Relaxed structures: Mo6IrAu

In Mo6IrAu, one Au atom in 4 was replaced by Li, In or Pt. All runs used one cell of 32 atoms, in which the atoms and the lattice relaxed.

Li substituting for Au in Mo6IrAu (Pm-3), 1 in 4, relaxed in PBE:
{"group": "Im-3", "cell": {"a": 10.006}, "sites": [["Au", "6b", 0, 0, 0.5], ["Ir", "8c", 0.25, 0.25, 0.25], ["Li", "2a", 0, 0, 0], ["Mo", "24g", 0, 0.2439, 0.1242], ["Mo", "24g", 0, 0.25, 0.3727]]}

In substituting for Au in Mo6IrAu (Pm-3), 1 in 4, relaxed in PBE:
{"group": "Im-3", "cell": {"a": 10.061}, "sites": [["Au", "6b", 0, 0, 0.5], ["In", "2a", 0, 0, 0], ["Ir", "8c", 0.25, 0.25, 0.25], ["Mo", "24g", 0, 0.2499, 0.3725], ["Mo", "24g", 0, 0.252, 0.1277]]}

Pt substituting for Au in Mo6IrAu (Pm-3), 1 in 4, relaxed in PBE:
{"group": "Im-3", "cell": {"a": 10.034}, "sites": [["Au", "6b", 0, 0, 0.5], ["Ir", "8c", 0.25, 0.25, 0.25], ["Mo", "24g", 0, 0.2485, 0.1267], ["Mo", "24g", 0, 0.2499, 0.3724], ["Pt", "2a", 0, 0, 0]]}
